Trigonal Hf2VSe3Te3 from first principles

The starting structure is that of HfSe2 (P-3m1), with 1/3 of the Hf replaced by V and 1/2 of the Se replaced by Te in one ordered arrangement.

We optimised the atoms and lattice with plane-wave PBE+D3(BJ) in GPAW, keeping the symmetry.

Computing times, on virtual CPUs of a shared server
Method | k-points | One run
PBE+D3(BJ) (GPAW) | 10×10×2 | 96 s on 8 CPUs
rSCAN (VASP) | 10×10×2 | not given
One run is the wall time to compute the 9-atom cell from scratch, at fixed geometry with those k-points, plus any analysis of its bands, orbitals and charges, which differs between methods.

A machine-learned potential finds that this structure, once disturbed, distorts and gains at least 6 meV per atom. The density of states is a broadened average over interpolated bands, and can be 20% or more from the value at the Fermi level itself. The spins were started parallel, and another order may lie lower.

data_Hf2VSe3Te3
_symmetry_space_group_name_H-M 'P3m1'
_symmetry_Int_Tables_number 156
_cell_length_a 3.696
_cell_length_b 3.696
_cell_length_c 18.861
_cell_angle_alpha 90
_cell_angle_beta 90
_cell_angle_gamma 120
loop_
_atom_site_label
_atom_site_fract_x
_atom_site_fract_y
_atom_site_fract_z
V1 0 0 0.6793
Se1 0.3333 0.6667 0.4299
Se2 0.6667 0.3333 0.8983
Se3 0.3333 0.6667 0.7493
Te1 0.6667 0.3333 0.2453
Te2 0.3333 0.6667 0.0827
Te3 0.6667 0.3333 0.5872
Hf1 0 0 0.981
Hf2 0 0 0.3469

Property | PBE+D3(BJ)
Formation energy (eV/atom) | −0.847
Spin moment per atom (μB) | 0.13
Volume per atom (Å³) | 24.79
Density of states at E_F (states/eV per atom) | 0.43

It has no band gap in PBE+D3(BJ).